Monoclinic Cs4Ca2Te3S from first principles

Cs4Ca2Te3S was built from Cs2CaSe2 (Ibam) by replacing Se by Te, then replacing 25% of the Te by S in an ordered pattern.

Method
Structure relaxed by HSE06 in a DFT program. Relaxed separately: r2SCAN, the machine-learned potential PET-OMat-S and the hybrid HSE12.

Computing times, on virtual CPUs of a shared AMD EPYC server
Method | k-points | One run
HSE06 | 4×4×4 | 71 s on 6 CPUs
r2SCAN | 4×4×4 | 2.1 min on 1 CPU
HSE12 | 2×2×2 | 75 s on 1 CPU
PET-OMat-S | n/a | under 1 s on 1 CPU
One run is the wall time to compute the 10-atom cell from scratch, at fixed geometry with those k-points, plus any analysis of its bands, orbitals and charges, which differs between methods. Semilocal runs correct the energies, forces and stresses of HSE12 for a coarse k-mesh, and a single run's time leaves them out.

Spin-orbit coupling is left out of the properties listed below, though the crystal holds Te. The formation energy's elemental references include the S8 molecule. HSE12 is a refit of the screened hybrid HSE06, with more exact exchange.

Properties
Property | HSE06 | r2SCAN | PET-OMat-S | HSE12
Band gap (eV) | 2.97 | 2.74 | n/a | 3.23
Formation energy (eV/atom) | −1.442 | −1.545 | −1.320 | n/a
Volume per atom (Å³) | 47.69 | 47.43 | 48.33 | 47.56
Harmonic-mean electron mass (m_e) | n/a | 0.324 | n/a | 0.306
Harmonic-mean hole mass (m_e) | n/a | 1.30 | n/a | 1.21

In HSE06 the gap is indirect.

Stability
At 0 K, HSE06 finds a vibration that is very soft or unstable, though r2SCAN finds no imaginary vibration at the zone centre. Its HSE06 energy of mixing from Cs2CaTe2 and Cs2CaS2 in the Ibam structure is +4 meV/atom.

Structure
The crystal is monoclinic (Cm). Its primitive cell in POSCAR format:
Cs4Ca2Te3S
1.0
-4.3803 7.6042 3.8132
4.3803 -7.6042 3.8132
3.9714 7.3813 -3.8132
Ca S Te Cs
2 1 3 4
Direct
0.7508 0.7528 0.0195
0.2667 0.2687 0.0195
0.5944 0.6974 0.2918
0.3951 0.2916 0.6866
0.8968 0.2012 0.0979
0.1117 0.8087 0.9204
0.8324 0.6587 0.4912
0.1498 0.3595 0.5093
0.6394 0.1224 0.7618
0.363 0.8391 0.2021